Relaxed structures: TiTa8AlC6

Biaxial strain was applied to TiTa8AlC6 in the (0001) plane. Positive strain is tensile. The atoms and the rest of the lattice relaxed, so that the only stress is the imposed one.

TiTa8AlC6 (P-6m2), -1.2% biaxial strain in the (0001) plane, spin-polarized, relaxed in PBEsol (VASP):
{"group": "P-6m2", "cell": {"a": 3.066, "c": 24.703}, "sites": [["Al", "1f", "2/3", "1/3", 0.5], ["C", "2g", 0, 0, 0.2536], ["C", "2h", "1/3", "2/3", 0.3598], ["C", "2i", "2/3", "1/3", 0.1467], ["Ta", "2g", 0, 0, 0.0974], ["Ta", "2g", 0, 0, 0.409], ["Ta", "2h", "1/3", "2/3", 0.1994], ["Ta", "2i", "2/3", "1/3", 0.3074], ["Ti", "1c", "1/3", "2/3", 0]]}

TiTa8AlC6 (P-6m2), +1.2% biaxial strain in the (0001) plane, spin-polarized, relaxed in PBEsol (VASP):
{"group": "P-6m2", "cell": {"a": 3.14, "c": 24.315}, "sites": [["Al", "1f", "2/3", "1/3", 0.5], ["C", "2g", 0, 0, 0.254], ["C", "2h", "1/3", "2/3", 0.3602], ["C", "2i", "2/3", "1/3", 0.1472], ["Ta", "2g", 0, 0, 0.0981], ["Ta", "2g", 0, 0, 0.409], ["Ta", "2h", "1/3", "2/3", 0.1997], ["Ta", "2i", "2/3", "1/3", 0.3079], ["Ti", "1c", "1/3", "2/3", 0]]}

TiTa8AlC6 (P-6m2), +2.4% biaxial strain in the (0001) plane, spin-polarized, relaxed in PBEsol (VASP):
{"group": "P-6m2", "cell": {"a": 3.178, "c": 24.115}, "sites": [["Al", "1f", "2/3", "1/3", 0.5], ["C", "2g", 0, 0, 0.2542], ["C", "2h", "1/3", "2/3", 0.3605], ["C", "2i", "2/3", "1/3", 0.1474], ["Ta", "2g", 0, 0, 0.0984], ["Ta", "2g", 0, 0, 0.4091], ["Ta", "2h", "1/3", "2/3", 0.1999], ["Ta", "2i", "2/3", "1/3", 0.3083], ["Ti", "1c", "1/3", "2/3", 0]]}

TiTa8AlC6 (P-6m2), +2.4% biaxial strain in the (0001) plane, other dimensions held, spin-polarized, relaxed in PBEsol (VASP):
{"group": "P-6m2", "cell": {"a": 3.178, "c": 24.511}, "sites": [["Al", "1f", "2/3", "1/3", 0.5], ["C", "2g", 0, 0, 0.2542], ["C", "2h", "1/3", "2/3", 0.3598], ["C", "2i", "2/3", "1/3", 0.1478], ["Ta", "2g", 0, 0, 0.0993], ["Ta", "2g", 0, 0, 0.408], ["Ta", "2h", "1/3", "2/3", 0.2], ["Ta", "2i", "2/3", "1/3", 0.3078], ["Ti", "1c", "1/3", "2/3", 0]]}
